Relaxed structures: InAl2Sb3

In InAl2Sb3, every Sb atom was replaced by P or As. Each began in the structure of InAl2Sb3, and the atoms and the lattice relaxed within its symmetry.

InAl2Sb3 (P3m1), relaxed in PBE+D3 (GPAW):
{"group": "P3m1", "cell": {"a": 4.459, "c": 10.928}, "sites": [["Al", "1a", 0, 0, 0.9945], ["Al", "1c", "2/3", "1/3", 0.6712], ["In", "1b", "1/3", "2/3", 0.335], ["Sb", "1a", 0, 0, 0.2385], ["Sb", "1b", "1/3", "2/3", 0.5939], ["Sb", "1c", "2/3", "1/3", 0.9169]]}

InAl2Sb3 (P3m1), relaxed in PBEsol+D3 (SIESTA):
{"group": "P3m1", "cell": {"a": 4.435, "c": 10.868}, "sites": [["Al", "1a", 0, 0, 0.9943], ["Al", "1c", "2/3", "1/3", 0.671], ["In", "1b", "1/3", "2/3", 0.3353], ["Sb", "1a", 0, 0, 0.2386], ["Sb", "1b", "1/3", "2/3", 0.5938], ["Sb", "1c", "2/3", "1/3", 0.917]]}

InAl2P3 (P3m1), relaxed in PBE+D3 (GPAW):
{"group": "P3m1", "cell": {"a": 3.973, "c": 9.752}, "sites": [["Al", "1a", 0, 0, 0.993], ["Al", "1c", "2/3", "1/3", 0.6731], ["In", "1b", "1/3", "2/3", 0.3353], ["P", "1a", 0, 0, 0.2347], ["P", "1b", "1/3", "2/3", 0.597], ["P", "1c", "2/3", "1/3", 0.9169]]}

InAl2P3 (P3m1), relaxed in PBEsol+D3 (SIESTA):
{"group": "P3m1", "cell": {"a": 3.959, "c": 9.718}, "sites": [["Al", "1a", 0, 0, 0.9927], ["Al", "1c", "2/3", "1/3", 0.6728], ["In", "1b", "1/3", "2/3", 0.3356], ["P", "1a", 0, 0, 0.2349], ["P", "1b", "1/3", "2/3", 0.597], ["P", "1c", "2/3", "1/3", 0.917]]}

InAl2As3 (P3m1), relaxed in PBE+D3 (GPAW):
{"group": "P3m1", "cell": {"a": 4.128, "c": 10.128}, "sites": [["Al", "1a", 0, 0, 0.9933], ["Al", "1c", "2/3", "1/3", 0.6726], ["As", "1a", 0, 0, 0.2357], ["As", "1b", "1/3", "2/3", 0.5963], ["As", "1c", "2/3", "1/3", 0.9169], ["In", "1b", "1/3", "2/3", 0.3352]]}

InAl2As3 (P3m1), relaxed in PBEsol+D3 (SIESTA):
{"group": "P3m1", "cell": {"a": 4.109, "c": 10.08}, "sites": [["Al", "1a", 0, 0, 0.9932], ["Al", "1c", "2/3", "1/3", 0.6723], ["As", "1a", 0, 0, 0.2358], ["As", "1b", "1/3", "2/3", 0.5963], ["As", "1c", "2/3", "1/3", 0.9169], ["In", "1b", "1/3", "2/3", 0.3356]]}

InAl2As3 (P3m1), held on the lattice of InAl2Sb3, relaxed in PBE+D3 (GPAW):
{"group": "P3m1", "cell": {"a": 4.459, "c": 10.928}, "sites": [["Al", "1a", 0, 0, 0.9952], ["Al", "1c", "2/3", "1/3", 0.6742], ["As", "1a", 0, 0, 0.2364], ["As", "1b", "1/3", "2/3", 0.5958], ["As", "1c", "2/3", "1/3", 0.9168], ["In", "1b", "1/3", "2/3", 0.3316]]}

InAl2As3 (P3m1), held on the lattice of InAl2Sb3, relaxed in PBEsol+D3 (SIESTA):
{"group": "P3m1", "cell": {"a": 4.435, "c": 10.868}, "sites": [["Al", "1a", 0, 0, 0.9951], ["Al", "1c", "2/3", "1/3", 0.6736], ["As", "1a", 0, 0, 0.237], ["As", "1b", "1/3", "2/3", 0.5953], ["As", "1c", "2/3", "1/3", 0.9168], ["In", "1b", "1/3", "2/3", 0.3323]]}
